Ca3TaNb3N8 (R-3m)

The starting structure is a calculated one from the Alexandria database (agm004702193).

How was it computed?
The geometry is from r2SCAN (our DFT code, 500 eV cutoff) under symmetry constraints. Values from PBEsol (our DFT code), the machine-learned potential PET-MAD-S 1.6 and the hybrid HSE06 (our DFT code) follow a separate relaxation.

Computing times, on virtual CPUs of a shared AMD EPYC server
Method | k-points | One run
r2SCAN (our DFT code) | 6×6×6 | 75 s on 1 CPU
r2SCAN (VASP) | 6×6×6 | not given
PBEsol (our DFT code) | 6×6×6 | 44 s on 1 CPU
r2SCAN+SOC (our DFT code) | 6×6×6 | 87 s on 2 CPUs
MN15-L (VASP) | 6×6×6 | not given
HSE06 (our DFT code) | 6×6×6 | 38 s on 8 CPUs
HISS (our DFT code) | 6×6×6 | 40 s on 8 CPUs
PET-MAD-S 1.6 | n/a | under 1 s on 1 CPU
One run is the wall time to compute the 15-atom cell from scratch, at fixed geometry with those k-points, plus any analysis of its bands, orbitals and charges, which differs between methods.

HSE06 tends to make a metal's bands too wide and its moments too large, so a GGA is often nearer to measurement. The density of states is a broadened average over interpolated bands, and can be 20% or more from the value at the Fermi level itself.

Where are the atoms?
The crystal is trigonal (R-3m). Its primitive cell in extended XYZ format, in Å:
15
Lattice="3.1298 1.807 5.6161 -3.1298 1.807 5.6161 0 -3.6139 5.6161" pbc="T T T"
N 0 0 4.396
N 0 0 12.452
N -1.593 0.92 6.744
N 1.593 -0.92 10.104
N 0 -1.84 6.744
N 0 1.84 10.104
N 1.593 0.92 6.744
N -1.593 -0.92 10.104
Ca 0 -1.807 2.808
Ca 1.565 0.903 2.808
Ca -1.565 0.903 2.808
Nb 0 1.807 5.616
Nb -1.565 -0.903 5.616
Nb 1.565 -0.903 5.616
Ta 0 0 0

What does the calculation predict?
Method | Formation energy (eV/atom) | Bulk modulus (GPa) | Density of states within 0.4 eV of E_F (states/eV per atom) | Shear modulus (GPa)
r2SCAN | −1.330 | n/a | 0.24 | n/a
PBEsol | −1.263 | 185 | 0.24 | 134
PET-MAD-S 1.6 | −1.361 | 186 | n/a | 125
HSE06 | −1.164 | 188 | 0.20 | 137

What is known of its stability?
At 0 K, PBEsol finds no imaginary vibration at the zone centre, though HSE06 finds it unstable, with imaginary vibration at the zone centre (down to 63i cm⁻¹).